Relaxed structures: AuCuIn2Se4

In AuCuIn2Se4, every In atom was replaced by Al, Ga or Sb. Each began in the structure of AuCuIn2Se4, and the atoms and the lattice relaxed within its symmetry.

AuCuIn2Se4 (I-4), relaxed in PBEsol+D3(BJ) (GPAW):
{"group": "I-4", "cell": {"a": 5.817, "c": 11.729}, "sites": [["Au", "2d", 0, 0.5, 0.75], ["Cu", "2a", 0, 0, 0], ["In", "2b", 0, 0, 0.5], ["In", "2c", 0, 0.5, 0.25], ["Se", "8g", 0.2311, 0.2354, 0.8814]]}

AuCuIn2Se4 (I-4), relaxed in SCAN+rVV10 (VASP):
{"group": "I-4", "cell": {"a": 5.87, "c": 11.813}, "sites": [["Au", "2d", 0, 0.5, 0.75], ["Cu", "2a", 0, 0, 0], ["In", "2b", 0, 0, 0.5], ["In", "2c", 0, 0.5, 0.25], ["Se", "8g", 0.2313, 0.2369, 0.8807]]}

AuCuIn2Se4 (I-4), relaxed in CAM-B3LYP (our DFT code):
{"group": "I-4", "cell": {"a": 5.966, "c": 11.908}, "sites": [["Au", "2d", 0, 0.5, 0.75], ["Cu", "2a", 0, 0, 0], ["In", "2b", 0, 0, 0.5], ["In", "2c", 0, 0.5, 0.25], ["Se", "8g", 0.2377, 0.755, 0.1194]]}

AuCuAl2Se4 (I-4), relaxed in r2SCAN (our DFT code):
{"group": "I-4", "cell": {"a": 5.733, "c": 11.136}, "sites": [["Al", "2b", 0, 0, 0.5], ["Al", "2c", 0, 0.5, 0.25], ["Au", "2d", 0, 0.5, 0.75], ["Cu", "2a", 0, 0, 0], ["Se", "8g", 0.2332, 0.2637, 0.3814]]}

AuCuAl2Se4 (I-4), relaxed in PBEsol+D3(BJ) (GPAW):
{"group": "I-4", "cell": {"a": 5.64, "c": 11.06}, "sites": [["Al", "2b", 0, 0, 0.5], ["Al", "2c", 0, 0.5, 0.25], ["Au", "2d", 0, 0.5, 0.75], ["Cu", "2a", 0, 0, 0], ["Se", "8g", 0.2355, 0.7384, 0.1183]]}

AuCuAl2Se4 (I-4), relaxed in r2SCAN+D3(BJ) (our DFT code):
{"group": "I-4", "cell": {"a": 5.701, "c": 11.079}, "sites": [["Al", "2b", 0, 0, 0.5], ["Al", "2c", 0, 0.5, 0.25], ["Au", "2d", 0, 0.5, 0.75], ["Cu", "2a", 0, 0, 0], ["Se", "8g", 0.2336, 0.264, 0.3816]]}

AuCuAl2Se4 (I-4), relaxed in SCAN+rVV10 (VASP):
{"group": "I-4", "cell": {"a": 5.681, "c": 11.097}, "sites": [["Al", "2b", 0, 0, 0.5], ["Al", "2c", 0, 0.5, 0.25], ["Au", "2d", 0, 0.5, 0.75], ["Cu", "2a", 0, 0, 0], ["Se", "8g", 0.236, 0.2628, 0.3809]]}

AuCuGa2Se4 (I-4), relaxed in PBEsol (our DFT code):
{"group": "I-4", "cell": {"a": 5.702, "c": 11.212}, "sites": [["Au", "2d", 0, 0.5, 0.75], ["Cu", "2a", 0, 0, 0], ["Ga", "2b", 0, 0, 0.5], ["Ga", "2c", 0, 0.5, 0.25], ["Se", "8g", 0.2363, 0.7445, 0.119]]}

AuCuGa2Se4 (I-4), relaxed in PBEsol+D3(BJ) (GPAW):
{"group": "I-4", "cell": {"a": 5.666, "c": 11.136}, "sites": [["Au", "2d", 0, 0.5, 0.75], ["Cu", "2a", 0, 0, 0], ["Ga", "2b", 0, 0, 0.5], ["Ga", "2c", 0, 0.5, 0.25], ["Se", "8g", 0.2357, 0.7451, 0.1186]]}

AuCuGa2Se4 (I-4), relaxed in r2SCAN+D3(BJ) (our DFT code):
{"group": "I-4", "cell": {"a": 5.718, "c": 11.14}, "sites": [["Au", "2d", 0, 0.5, 0.75], ["Cu", "2a", 0, 0, 0], ["Ga", "2b", 0, 0, 0.5], ["Ga", "2c", 0, 0.5, 0.25], ["Se", "8g", 0.236, 0.7397, 0.1187]]}

AuCuGa2Se4 (I-4), relaxed in SCAN+rVV10 (VASP):
{"group": "I-4", "cell": {"a": 5.701, "c": 11.18}, "sites": [["Au", "2d", 0, 0.5, 0.75], ["Cu", "2a", 0, 0, 0], ["Ga", "2b", 0, 0, 0.5], ["Ga", "2c", 0, 0.5, 0.25], ["Se", "8g", 0.2374, 0.7434, 0.1195]]}

AuCuGa2Se4 (I-4), relaxed in CAM-B3LYP (our DFT code):
{"group": "I-4", "cell": {"a": 5.808, "c": 11.212}, "sites": [["Au", "2d", 0, 0.5, 0.75], ["Cu", "2a", 0, 0, 0], ["Ga", "2b", 0, 0, 0.5], ["Ga", "2c", 0, 0.5, 0.25], ["Se", "8g", 0.232, 0.2615, 0.3803]]}

AuCuGa2Se4 (I-4), relaxed in HSE06 (VASP):
{"group": "I-4", "cell": {"a": 5.776, "c": 11.201}, "sites": [["Au", "2d", 0, 0.5, 0.75], ["Cu", "2a", 0, 0, 0], ["Ga", "2b", 0, 0, 0.5], ["Ga", "2c", 0, 0.5, 0.25], ["Se", "8g", 0.2363, 0.2615, 0.3803]]}

AuCuSb2Se4 (I-4), unstable to distortion according to a learned potential, relaxed in PBEsol (our DFT code):
{"group": "I-4", "cell": {"a": 5.951, "c": 12.565}, "sites": [["Au", "2d", 0, 0.5, 0.75], ["Cu", "2a", 0, 0, 0], ["Sb", "2b", 0, 0, 0.5], ["Sb", "2c", 0, 0.5, 0.25], ["Se", "8g", 0.2076, 0.236, 0.8814]]}

AuCuSb2Se4 (I-4), unstable to distortion according to a learned potential, relaxed in PBEsol+D3(BJ) (GPAW) (doubtful: it relaxed to a cell whose proportions differ from the given one's by over 8%):
{"group": "I-4", "cell": {"a": 5.661, "c": 13.258}, "sites": [["Au", "2d", 0, 0.5, 0.75], ["Cu", "2a", 0, 0, 0], ["Sb", "2b", 0, 0, 0.5], ["Sb", "2c", 0, 0.5, 0.25], ["Se", "8g", 0.2102, 0.2348, 0.8812]]}

AuCuSb2Se4 (I-4), unstable to distortion according to a learned potential, relaxed in r2SCAN+D3(BJ) (our DFT code):
{"group": "I-4", "cell": {"a": 5.924, "c": 12.786}, "sites": [["Au", "2d", 0, 0.5, 0.75], ["Cu", "2a", 0, 0, 0], ["Sb", "2b", 0, 0, 0.5], ["Sb", "2c", 0, 0.5, 0.25], ["Se", "8g", 0.2104, 0.2351, 0.8816]]}

AuCuSb2Se4 (I-4), unstable to distortion according to a learned potential, relaxed in SCAN+rVV10 (VASP):
{"group": "I-4", "cell": {"a": 5.974, "c": 12.523}, "sites": [["Au", "2d", 0, 0.5, 0.75], ["Cu", "2a", 0, 0, 0], ["Sb", "2b", 0, 0, 0.5], ["Sb", "2c", 0, 0.5, 0.25], ["Se", "8g", 0.206, 0.2374, 0.8808]]}

AuCuSb2Se4 (I-4), unstable to distortion according to a learned potential, relaxed in CAM-B3LYP (our DFT code):
{"group": "I-4", "cell": {"a": 6.079, "c": 12.774}, "sites": [["Au", "2d", 0, 0.5, 0.75], ["Cu", "2a", 0, 0, 0], ["Sb", "2b", 0, 0, 0.5], ["Sb", "2c", 0, 0.5, 0.25], ["Se", "8g", 0.2222, 0.2376, 0.8804]]}

AuCuSb2Se4 (I-4), unstable to distortion according to a learned potential, relaxed in HSE06 (VASP):
{"group": "I-4", "cell": {"a": 5.982, "c": 12.838}, "sites": [["Au", "2d", 0, 0.5, 0.75], ["Cu", "2a", 0, 0, 0], ["Sb", "2b", 0, 0, 0.5], ["Sb", "2c", 0, 0.5, 0.25], ["Se", "8g", 0.2182, 0.2378, 0.8803]]}

AuCuGa2Se4 (I-4), held on the lattice of AuCuIn2Se4, relaxed in r2SCAN (our DFT code):
{"group": "I-4", "cell": {"a": 5.919, "c": 11.898}, "sites": [["Au", "2d", 0, 0.5, 0.75], ["Cu", "2a", 0, 0, 0], ["Ga", "2b", 0, 0, 0.5], ["Ga", "2c", 0, 0.5, 0.25], ["Se", "8g", 0.2379, 0.2618, 0.3801]]}

AuCuGa2Se4 (I-4), held on the lattice of AuCuIn2Se4, relaxed in PBEsol (our DFT code):
{"group": "I-4", "cell": {"a": 5.872, "c": 11.841}, "sites": [["Au", "2d", 0, 0.5, 0.75], ["Cu", "2a", 0, 0, 0], ["Ga", "2b", 0, 0, 0.5], ["Ga", "2c", 0, 0.5, 0.25], ["Se", "8g", 0.2381, 0.7449, 0.1199]]}

AuCuGa2Se4 (I-4), held on the lattice of AuCuIn2Se4, relaxed in PBEsol+D3(BJ) (GPAW):
{"group": "I-4", "cell": {"a": 5.817, "c": 11.728}, "sites": [["Au", "2d", 0, 0.5, 0.75], ["Cu", "2a", 0, 0, 0], ["Ga", "2b", 0, 0, 0.5], ["Ga", "2c", 0, 0.5, 0.25], ["Se", "8g", 0.2374, 0.7449, 0.1196]]}

AuCuGa2Se4 (I-4), held on the lattice of AuCuIn2Se4, relaxed in r2SCAN+D3(BJ) (our DFT code):
{"group": "I-4", "cell": {"a": 5.885, "c": 11.84}, "sites": [["Au", "2d", 0, 0.5, 0.75], ["Cu", "2a", 0, 0, 0], ["Ga", "2b", 0, 0, 0.5], ["Ga", "2c", 0, 0.5, 0.25], ["Se", "8g", 0.2379, 0.7384, 0.1197]]}

AuCuGa2Se4 (I-4), held on the lattice of AuCuIn2Se4, relaxed in SCAN+rVV10 (VASP):
{"group": "I-4", "cell": {"a": 5.87, "c": 11.816}, "sites": [["Au", "2d", 0, 0.5, 0.75], ["Cu", "2a", 0, 0, 0], ["Ga", "2b", 0, 0, 0.5], ["Ga", "2c", 0, 0.5, 0.25], ["Se", "8g", 0.2392, 0.7423, 0.1205]]}

AuCuGa2Se4 (I-4), held on the lattice of AuCuIn2Se4, relaxed in CAM-B3LYP (our DFT code):
{"group": "I-4", "cell": {"a": 5.967, "c": 11.906}, "sites": [["Au", "2d", 0, 0.5, 0.75], ["Cu", "2a", 0, 0, 0], ["Ga", "2b", 0, 0, 0.5], ["Ga", "2c", 0, 0.5, 0.25], ["Se", "8g", 0.2265, 0.2591, 0.3791]]}

AuCuGa2Se4 (I-4), held on the lattice of AuCuIn2Se4, relaxed in HSE06 (VASP):
{"group": "I-4", "cell": {"a": 5.92, "c": 11.889}, "sites": [["Au", "2d", 0, 0.5, 0.75], ["Cu", "2a", 0, 0, 0], ["Ga", "2b", 0, 0, 0.5], ["Ga", "2c", 0, 0.5, 0.25], ["Se", "8g", 0.2322, 0.2591, 0.3791]]}
